Relaxed structures: RbO2

In RbO2, every O atom was replaced by N, S or Se. Each began in the structure of RbO2, and the atoms and the lattice relaxed within its symmetry.

RbN2 (I4/mmm), relaxed in PBE+D3 (CP2K):
{"group": "I4/mmm", "cell": {"a": 4.438, "c": 6.992}, "sites": [["N", "4e", 0, 0, 0.4158], ["Rb", "2a", 0, 0, 0]]}

RbS2 (I4/mmm), unstable to distortion according to a learned potential, relaxed in PBE+D3 (CP2K):
{"group": "I4/mmm", "cell": {"a": 4.743, "c": 8.643}, "sites": [["Rb", "2a", 0, 0, 0], ["S", "4e", 0, 0, 0.3834]]}

RbSe2 (I4/mmm), unstable to distortion according to a learned potential, relaxed in PBE+D3 (CP2K):
{"group": "I4/mmm", "cell": {"a": 4.855, "c": 9.3}, "sites": [["Rb", "2a", 0, 0, 0], ["Se", "4e", 0, 0, 0.3752]]}

RbN2 (I4/mmm), held on the lattice of RbO2, relaxed in PBEsol (our DFT code):
{"group": "I4/mmm", "cell": {"a": 4.072, "c": 6.8}, "sites": [["N", "4e", 0, 0, 0.4142], ["Rb", "2a", 0, 0, 0]]}

RbN2 (I4/mmm), held on the lattice of RbO2, relaxed in PBE+D3 (CP2K):
{"group": "I4/mmm", "cell": {"a": 4.218, "c": 7.07}, "sites": [["N", "4e", 0, 0, 0.4167], ["Rb", "2a", 0, 0, 0]]}
